Computed properties of B3InP4 (P-4m2)

B3InP4 was modelled from Ga3AlP4 (P-4m2; itself made from GaP by substitution) by replacing Ga by B, then replacing Al by In.

Structure relaxed by PBEsol in the program VASP. Relaxed separately: the machine-learned potential MACE-MPA-0.

Computing times, on virtual CPUs of a shared server
Method | k-points | One run
PBEsol (VASP) | 11×11×4 | not given
r2SCAN (GPAW) | 11×11×4 | 2.5 min on 4 CPUs
MACE-MPA-0 | n/a | under 1 s on 1 CPU
One run is the wall time to compute the 8-atom cell from scratch, at fixed geometry with those k-points, plus any analysis of its bands, orbitals and charges, which differs between methods.

The density of states is a broadened average over interpolated bands, and can be 20% or more from the value at the Fermi level itself. The formation energy's elemental references include orthorhombic P. The hardness isn't simulated, but is estimated as 0.151 times the shear modulus, by Teter's empirical rule. In tests on known covalent crystals, that was typically within 20% of the measured hardness, and at times 50% off. It leaves out the hardening of real samples by alloying, dopants and other defects.

Formation energy (eV/atom): PBEsol gives −0.123, MACE-MPA-0 gives −0.163
Volume per atom (Å³): PBEsol gives 14.29, MACE-MPA-0 gives 14.39
Bulk modulus (GPa): PBEsol gives 130, MACE-MPA-0 gives 108
Vickers hardness estimate (GPa): PBEsol gives 12.4, MACE-MPA-0 gives 6.3
Density of states at E_F (states/eV per atom): PBEsol gives 0.10

It has no band gap in PBEsol, and the states at the Fermi level are mainly P p.

At 0 K, PBEsol finds no imaginary vibration at the zone centre.

data_B3InP4
_symmetry_space_group_name_H-M 'P-4m2'
_symmetry_Int_Tables_number 115
_cell_length_a 3.357
_cell_length_b 3.357
_cell_length_c 10.143
_cell_angle_alpha 90
_cell_angle_beta 90
_cell_angle_gamma 90
loop_
_atom_site_label
_atom_site_fract_x
_atom_site_fract_y
_atom_site_fract_z
In1 0.5 0.5 0
P1 0 0.5 0.3913
P2 0.5 0 0.1778
B1 0 0 0.282
B2 0.5 0.5 0.5